Relaxed structures: In4PAs2Sb

One point defect at a time was put into In4PAs2Sb: P vacancy; As vacancy (site 2 of 2). The perfect cell has 32 atoms. Its lattice was held, and the atoms relaxed.

In4PAs2Sb (R3m), relaxed in PBE (Quantum ESPRESSO):
{"group": "R3m", "cell": {"a": 4.411, "c": 43.32}, "sites": [["As", "3a", 0, 0, 0.2511], ["As", "3a", 0, 0, 0.5024], ["In", "3a", 0, 0, 0.0567], ["In", "3a", 0, 0, 0.3131], ["In", "3a", 0, 0, 0.5644], ["In", "3a", 0, 0, 0.8156], ["P", "3a", 0, 0, 0.9973], ["Sb", "3a", 0, 0, 0.7495]]}

A neutral P vacancy in In4PAs2Sb (R3m), 32-atom cell, relaxed in PBE (Quantum ESPRESSO):
{"group": "R3m", "cell": {"a": 8.821, "c": 43.32}, "sites": [["As", "3a", 0, 0, 0.2519], ["As", "3a", 0, 0, 0.5003], ["As", "9b", 0.1667, 0.3334, 0.8365], ["As", "9b", 0.1668, 0.3336, 0.5867], ["In", "3a", 0, 0, 0.028], ["In", "3a", 0, 0, 0.3137], ["In", "3a", 0, 0, 0.5643], ["In", "3a", 0, 0, 0.8161], ["In", "9b", 0.0011, 0.5005, 0.5656], ["In", "9b", 0.0048, 0.5024, 0.8144], ["In", "9b", 0.0087, 0.5043, 0.3162], ["In", "9b", 0.0148, 0.5074, 0.0598], ["P", "9b", 0.0037, 0.5019, 0.9999], ["Sb", "3a", 0, 0, 0.7501], ["Sb", "9b", 0.0482, 0.5241, 0.7469]]}

A neutral As vacancy (site 2 of 2) in In4PAs2Sb (R3m), 32-atom cell, relaxed in PBE (Quantum ESPRESSO):
{"group": "R3m", "cell": {"a": 8.821, "c": 43.32}, "sites": [["As", "3a", 0, 0, 0.7506], ["As", "9b", 0.0007, 0.5003, 0.0031], ["As", "9b", 0.0104, 0.5052, 0.7495], ["In", "3a", 0, 0, 0.0537], ["In", "3a", 0, 0, 0.3165], ["In", "3a", 0, 0, 0.5565], ["In", "3a", 0, 0, 0.8122], ["In", "9b", 0.0021, 0.501, 0.5567], ["In", "9b", 0.0035, 0.5018, 0.8119], ["In", "9b", 0.0046, 0.5023, 0.0651], ["In", "9b", 0.1731, 0.3461, 0.6523], ["P", "3a", 0, 0, 0.4961], ["P", "9b", 0.0006, 0.5003, 0.4973], ["Sb", "3a", 0, 0, 0.2499], ["Sb", "9b", 0.1671, 0.3343, 0.5848]]}
